Relaxed structures: InSc5N5Sb

In InSc5N5Sb, one Sc atom in 15 (site 5 of 5) was replaced by Mg or Zn. All runs used one cell of 36 atoms, in which the atoms and the lattice relaxed.

InSc5N5Sb (P3m1), relaxed in PBEsol:
{"group": "P3m1", "cell": {"a": 3.518, "c": 18.187}, "sites": [["In", "1c", "2/3", "1/3", 0.7172], ["N", "1b", "1/3", "2/3", 0.0396], ["N", "1b", "1/3", "2/3", 0.3232], ["N", "1b", "1/3", "2/3", 0.7556], ["N", "1c", "2/3", "1/3", 0.1797], ["N", "1c", "2/3", "1/3", 0.8999], ["Sb", "1c", "2/3", "1/3", 0.5582], ["Sc", "1b", "1/3", "2/3", 0.1532], ["Sc", "1b", "1/3", "2/3", 0.4349], ["Sc", "1b", "1/3", "2/3", 0.8713], ["Sc", "1c", "2/3", "1/3", 0.0135], ["Sc", "1c", "2/3", "1/3", 0.2937]]}

Mg substituting for Sc (site 5 of 5) in InSc5N5Sb (P3m1), 1 in 15, relaxed in PBEsol:
{"group": "P31m", "cell": {"a": 6.073, "c": 18.331}, "sites": [["In", "1a", 0, 0, 0.2747], ["In", "2b", "1/3", "2/3", 0.2791], ["Mg", "1a", 0, 0, 0.9913], ["N", "1a", 0, 0, 0.1066], ["N", "1a", 0, 0, 0.8161], ["N", "2b", "1/3", "2/3", 0.1019], ["N", "2b", "1/3", "2/3", 0.8199], ["N", "3c", 0, 0.3351, 0.9617], ["N", "3c", 0, 0.3352, 0.6735], ["N", "3c", 0, 0.3359, 0.2446], ["Sb", "1a", 0, 0, 0.4387], ["Sb", "2b", "1/3", "2/3", 0.4398], ["Sc", "1a", 0, 0, 0.7065], ["Sc", "2b", "1/3", "2/3", 0.7087], ["Sc", "2b", "1/3", "2/3", 0.9885], ["Sc", "3c", 0, 0.3299, 0.8517], ["Sc", "3c", 0, 0.3322, 0.127], ["Sc", "3c", 0, 0.334, 0.565]]}

Zn substituting for Sc (site 5 of 5) in InSc5N5Sb (P3m1), 1 in 15, relaxed in PBEsol:
{"group": "P31m", "cell": {"a": 6.069, "c": 18.272}, "sites": [["In", "1a", 0, 0, 0.2747], ["In", "2b", "1/3", "2/3", 0.277], ["N", "1a", 0, 0, 0.106], ["N", "1a", 0, 0, 0.8143], ["N", "2b", "1/3", "2/3", 0.1012], ["N", "2b", "1/3", "2/3", 0.8226], ["N", "3c", 0, 0.3294, 0.9637], ["N", "3c", 0, 0.3349, 0.2431], ["N", "3c", 0, 0.3375, 0.674], ["Sb", "1a", 0, 0, 0.4385], ["Sb", "2b", "1/3", "2/3", 0.4388], ["Sc", "1a", 0, 0, 0.7052], ["Sc", "2b", "1/3", "2/3", 0.7102], ["Sc", "2b", "1/3", "2/3", 0.9883], ["Sc", "3c", 0, 0.3256, 0.853], ["Sc", "3c", 0, 0.3315, 0.1249], ["Sc", "3c", 0, 0.3357, 0.5651], ["Zn", "1a", 0, 0, 0.9933]]}
